Relaxed structures: Ba2MgGa7

In Ba2MgGa7, one Mg atom in 4 was replaced by Ag or Sn. All runs used one cell of 40 atoms, in which the atoms and the lattice relaxed.

Ba2MgGa7 (P-4m2), relaxed in r2SCAN+D3(BJ):
{"group": "P-4m2", "cell": {"a": 4.517, "c": 11.019}, "sites": [["Ba", "2g", 0, 0.5, 0.2589], ["Ga", "1b", 0.5, 0.5, 0], ["Ga", "1c", 0.5, 0.5, 0.5], ["Ga", "1d", 0, 0, 0.5], ["Ga", "2g", 0, 0.5, 0.6273], ["Ga", "2g", 0, 0.5, 0.8625], ["Mg", "1a", 0, 0, 0]]}

Ba2MgGa7 (P-4m2), relaxed in HISS:
{"group": "P-4m2", "cell": {"a": 4.532, "c": 11.11}, "sites": [["Ba", "2g", 0, 0.5, 0.259], ["Ga", "1b", 0.5, 0.5, 0], ["Ga", "1c", 0.5, 0.5, 0.5], ["Ga", "1d", 0, 0, 0.5], ["Ga", "2g", 0, 0.5, 0.6283], ["Ga", "2g", 0, 0.5, 0.862], ["Mg", "1a", 0, 0, 0]]}

Ag substituting for Mg in Ba2MgGa7 (P-4m2), 1 in 4, relaxed in r2SCAN:
{"group": "I-4m2", "cell": {"a": 9.088, "c": 22.132}, "sites": [["Ag", "2a", 0, 0, 0], ["Ba", "8i", 0, 0.2491, 0.1283], ["Ba", "8i", 0, 0.2504, 0.6298], ["Ga", "2c", 0, 0.5, 0.25], ["Ga", "2d", 0, 0.5, 0.75], ["Ga", "4e", 0, 0, 0.2498], ["Ga", "8g", 0.2478, 0.2478, 0.5], ["Ga", "8h", 0.2494, 0.2506, 0.25], ["Ga", "8i", 0, 0.2449, 0.9338], ["Ga", "8i", 0, 0.2489, 0.8139], ["Ga", "8i", 0, 0.2493, 0.4311], ["Ga", "8i", 0, 0.2505, 0.3137], ["Mg", "2b", 0, 0, 0.5], ["Mg", "4f", 0, 0.5, 0.0004]]}

Ag substituting for Mg in Ba2MgGa7 (P-4m2), 1 in 4, relaxed in PBEsol:
{"group": "I-4m2", "cell": {"a": 9.01, "c": 21.876}, "sites": [["Ag", "2a", 0, 0, 0], ["Ba", "8i", 0, 0.2494, 0.1287], ["Ba", "8i", 0, 0.2504, 0.6297], ["Ga", "2c", 0, 0.5, 0.25], ["Ga", "2d", 0, 0.5, 0.75], ["Ga", "4e", 0, 0, 0.2498], ["Ga", "8g", 0.2483, 0.2483, 0.5], ["Ga", "8h", 0.2499, 0.2501, 0.25], ["Ga", "8i", 0, 0.2429, 0.9335], ["Ga", "8i", 0, 0.2491, 0.8143], ["Ga", "8i", 0, 0.2497, 0.4308], ["Ga", "8i", 0, 0.2505, 0.3137], ["Mg", "2b", 0, 0, 0.5], ["Mg", "4f", 0, 0.5, 0.5001]]}

Ag substituting for Mg in Ba2MgGa7 (P-4m2), 1 in 4, relaxed in r2SCAN+D3(BJ):
{"group": "I-4m2", "cell": {"a": 9.023, "c": 22.004}, "sites": [["Ag", "2a", 0, 0, 0], ["Ba", "8i", 0, 0.2492, 0.1283], ["Ba", "8i", 0, 0.2504, 0.6296], ["Ga", "2c", 0, 0.5, 0.25], ["Ga", "2d", 0, 0.5, 0.75], ["Ga", "4e", 0, 0, 0.2499], ["Ga", "8g", 0.248, 0.248, 0.5], ["Ga", "8h", 0.2495, 0.2505, 0.25], ["Ga", "8i", 0, 0.245, 0.9337], ["Ga", "8i", 0, 0.249, 0.8142], ["Ga", "8i", 0, 0.2494, 0.4311], ["Ga", "8i", 0, 0.2505, 0.3139], ["Mg", "2b", 0, 0, 0.5], ["Mg", "4f", 0, 0.5, 0.0003]]}

Ag substituting for Mg in Ba2MgGa7 (P-4m2), 1 in 4, relaxed in HSE06:
{"group": "I-4m2", "cell": {"a": 9.091, "c": 22.329}, "sites": [["Ag", "2a", 0, 0, 0], ["Ba", "8i", 0, 0.2494, 0.1285], ["Ba", "8i", 0, 0.2503, 0.6296], ["Ga", "2c", 0, 0.5, 0.25], ["Ga", "2d", 0, 0.5, 0.75], ["Ga", "4e", 0, 0, 0.2498], ["Ga", "8g", 0.2488, 0.2488, 0.5], ["Ga", "8h", 0.2497, 0.2503, 0.25], ["Ga", "8i", 0, 0.2447, 0.9331], ["Ga", "8i", 0, 0.2492, 0.8148], ["Ga", "8i", 0, 0.2496, 0.4309], ["Ga", "8i", 0, 0.2504, 0.3144], ["Mg", "2b", 0, 0, 0.5], ["Mg", "4f", 0, 0.5, 0.0001]]}

Sn substituting for Mg in Ba2MgGa7 (P-4m2), 1 in 4, relaxed in r2SCAN:
{"group": "I-4m2", "cell": {"a": 9.157, "c": 22.031}, "sites": [["Ba", "8i", 0, 0.2485, 0.1287], ["Ba", "8i", 0, 0.2507, 0.63], ["Ga", "2c", 0, 0.5, 0.25], ["Ga", "2d", 0, 0.5, 0.75], ["Ga", "4e", 0, 0, 0.2497], ["Ga", "8g", 0.2407, 0.2407, 0.5], ["Ga", "8h", 0.2493, 0.2507, 0.25], ["Ga", "8i", 0, 0.2477, 0.4298], ["Ga", "8i", 0, 0.248, 0.813], ["Ga", "8i", 0, 0.2505, 0.3128], ["Ga", "8i", 0, 0.2562, 0.9325], ["Mg", "2b", 0, 0, 0.5], ["Mg", "4f", 0, 0.5, 0.0027], ["Sn", "2a", 0, 0, 0]]}

Sn substituting for Mg in Ba2MgGa7 (P-4m2), 1 in 4, relaxed in PBEsol:
{"group": "I-4m2", "cell": {"a": 9.084, "c": 21.747}, "sites": [["Ba", "8i", 0, 0.2484, 0.1292], ["Ba", "8i", 0, 0.2506, 0.63], ["Ga", "2c", 0, 0.5, 0.25], ["Ga", "2d", 0, 0.5, 0.75], ["Ga", "4e", 0, 0, 0.2498], ["Ga", "8g", 0.2422, 0.2422, 0.5], ["Ga", "8h", 0.2498, 0.2502, 0.25], ["Ga", "8i", 0, 0.2476, 0.4294], ["Ga", "8i", 0, 0.2483, 0.813], ["Ga", "8i", 0, 0.2504, 0.3126], ["Ga", "8i", 0, 0.2565, 0.9319], ["Mg", "2b", 0, 0, 0.5], ["Mg", "4f", 0, 0.5, 0.0029], ["Sn", "2a", 0, 0, 0]]}

Sn substituting for Mg in Ba2MgGa7 (P-4m2), 1 in 4, relaxed in r2SCAN+D3(BJ):
{"group": "I-4m2", "cell": {"a": 9.091, "c": 21.893}, "sites": [["Ba", "8i", 0, 0.2485, 0.1285], ["Ba", "8i", 0, 0.2507, 0.6298], ["Ga", "2c", 0, 0.5, 0.25], ["Ga", "2d", 0, 0.5, 0.75], ["Ga", "4e", 0, 0, 0.2497], ["Ga", "8g", 0.241, 0.241, 0.5], ["Ga", "8h", 0.2493, 0.2507, 0.25], ["Ga", "8i", 0, 0.2478, 0.4298], ["Ga", "8i", 0, 0.248, 0.8131], ["Ga", "8i", 0, 0.2505, 0.313], ["Ga", "8i", 0, 0.2564, 0.9324], ["Mg", "2b", 0, 0, 0.5], ["Mg", "4f", 0, 0.5, 0.0026], ["Sn", "2a", 0, 0, 0]]}

Sn substituting for Mg in Ba2MgGa7 (P-4m2), 1 in 4, relaxed in HSE06:
{"group": "I-4m2", "cell": {"a": 9.159, "c": 22.201}, "sites": [["Ba", "8i", 0, 0.2484, 0.1284], ["Ba", "8i", 0, 0.2506, 0.6295], ["Ga", "2c", 0, 0.5, 0.25], ["Ga", "2d", 0, 0.5, 0.75], ["Ga", "4e", 0, 0, 0.2498], ["Ga", "8g", 0.2412, 0.2412, 0.5], ["Ga", "8h", 0.2494, 0.2506, 0.25], ["Ga", "8i", 0, 0.2475, 0.4297], ["Ga", "8i", 0, 0.2479, 0.8138], ["Ga", "8i", 0, 0.2504, 0.3135], ["Ga", "8i", 0, 0.2562, 0.9324], ["Mg", "2b", 0, 0, 0.5], ["Mg", "4f", 0, 0.5, 0.0027], ["Sn", "2a", 0, 0, 0]]}

Sn substituting for Mg in Ba2MgGa7 (P-4m2), 1 in 4, relaxed in HISS:
{"group": "I-4m2", "cell": {"a": 9.113, "c": 22.088}, "sites": [["Ba", "8i", 0, 0.2485, 0.1283], ["Ba", "8i", 0, 0.2507, 0.6296], ["Ga", "2c", 0, 0.5, 0.25], ["Ga", "2d", 0, 0.5, 0.75], ["Ga", "4e", 0, 0, 0.2497], ["Ga", "8g", 0.2408, 0.2408, 0.5], ["Ga", "8h", 0.2492, 0.2508, 0.25], ["Ga", "8i", 0, 0.2475, 0.4295], ["Ga", "8i", 0, 0.2478, 0.8138], ["Ga", "8i", 0, 0.2505, 0.3136], ["Ga", "8i", 0, 0.2553, 0.9324], ["Mg", "2b", 0, 0, 0.5], ["Mg", "4f", 0, 0.5, 0.0025], ["Sn", "2a", 0, 0, 0]]}
